Crystal record: Tm6Ni13Cu4 (Im-3m)

The starting structure is that of Y6Pt13Ga4 (Im-3m), with Y replaced by Tm, Pt replaced by Ni, and Ga replaced by Cu.

VASP relaxed the atoms and the lattice in PBE, with PBE PAW potentials (Ni_pv, Cu, Tm_3), a 520 eV cutoff, Gaussian smearing of 0.1 eV and 4×4×4 k-points along the computed cell's own vectors. The spins are collinear and spin–orbit coupling is left out, so no moment has an orbital part. An atom's moment is the part within a sphere round it, so the atoms' moments needn't add up to the cell's.

Computing times, on virtual CPUs of a shared Intel Xeon server
Method | k-points | Work | Runs | Total CPU time
PBE (VASP) | 4×4×4 | 1 cell of 23 atoms, relaxed | 4 | 4.7 h
A total includes any relaxation, mostly from another method's geometry, and further runs for band edges, spin states, other properties or references, whose cells and meshes can differ.

The 4f electrons of Tm are frozen in the core, as in Tm³⁺, so no computed moment includes theirs. By Hund's rules the free ion has 7 μB, from spin and orbit together, and a crystal's field can lower that. The PBE formation energy is against the pure elements, each relaxed by the same method, and has no fitted corrections. In a test on known compounds, such values lay typically 0.05 eV per atom from measured enthalpies, and over 0.18 in one case of ten. It doesn't show whether the crystal is stable against other compounds.

Property | Method and value
Net spin moment of the 23-atom cell, without the 4f electrons of Tm | PBE gives 0.00 μB
Formation energy | PBE gives −0.382 eV/atom
Volume | PBE gives 14.86 Å³ per atom

In PBE the state given has no atom with a moment of 0.1 μB or more, and no gap or one of under 0.1 eV. Its spins started with sizes of 1.5 μB on Ni. The crystal was first relaxed from a start with parallel spins, and two other patterns of signs were then tried at that geometry. Both ended with much the same moments as the first. An order that wasn't tried may lie lower. The relaxation kept the symmetry of the atoms and their starting spins. Any distortions of under 0.02 Å were then averaged out.

The crystal is cubic, Im-3m (No. 229), with a = 8.809 Å. These and the sites are of the conventional cell, and the computed one has 23 atoms.

Element | Site | Position | Spin moment in PBE, without the 4f electrons of Tm (μB)
Ni | 2a | 0, 0, 0 | 0.00
Ni | 24h | 0, 0.3372, 0.3372 | 0.00
Cu | 8c | 1/4, 1/4, 1/4 | 0.00
Tm | 12e | 0, 0, 0.2978 | 0.00